In4AlGaN3P3 (Cm)

In4AlGaN3P3 was modelled from In4Ga2N3P3 (Cm; itself made from InN by substitution) by replacing 50% of the Ga by Al in an ordered pattern.

How was it computed?
Structure relaxed by r2SCAN in the program VASP. Relaxed separately: PBEsol (VASP) and the machine-learned potential PET-OMAD-S.

Computing times, on virtual CPUs of a shared Intel Xeon server
Method | k-points | One run
r2SCAN (VASP) | 9×9×9 | 6.5 min on 16 CPUs
PBEsol (VASP) | 9×9×9 | 3.2 min on 16 CPUs
LAK (VASP) | 9×9×9 | 10 min on 12 CPUs
PET-OMAD-S | n/a | under 1 s on 1 CPU
One run is the wall time to compute the 12-atom cell from scratch, at fixed geometry with those k-points, plus any analysis of its bands, orbitals and charges, which differs between methods.

The formation energy's elemental references include orthorhombic P. The density of states is a broadened average over interpolated bands, and can be 20% or more from the value at the Fermi level itself.

Where are the atoms?
The crystal is monoclinic (Cm). Its primitive cell in extended XYZ format, in Å:
12
Lattice="0 -3.6988 0 6.2029 1.8494 -0.0055 1.6832 -1.8494 9.6293" pbc="T T T"
N 3.486 -3.699 5.948
N 5.518 0 1.102
N 3.98 -1.849 9.357
P 2.933 -1.849 2.738
P 6.8 0 7.716
P 5.99 -1.849 4.42
Al 3.792 -1.849 5.089
Ga 3.538 0 1.362
In 0.129 -3.699 0.229
In 1.345 -3.699 6.306
In 6.615 0 2.952
In 4.32 -3.699 8.116

What is known of its stability?
At 0 K, PET-OMAD-S finds no imaginary vibration in a supercell of 48 atoms. Its r2SCAN energy of mixing from In4Ga2N3P3 and In4Al2N3P3 in the Cm structure is +6 meV/atom.

What does the calculation predict?
Formation energy (eV/atom): r2SCAN gives −0.238, PBEsol gives −0.134, PET-OMAD-S gives −0.132
Volume per atom (Å³): r2SCAN gives 18.41, PBEsol gives 18.23, PET-OMAD-S gives 18.23
Bulk modulus (GPa): PET-OMAD-S gives 97
Density of states within 0.4 eV of E_F (states/eV per atom): r2SCAN gives 0.04, PBEsol gives 0.05

It has no band gap in r2SCAN, and the states at the Fermi level are mainly P p.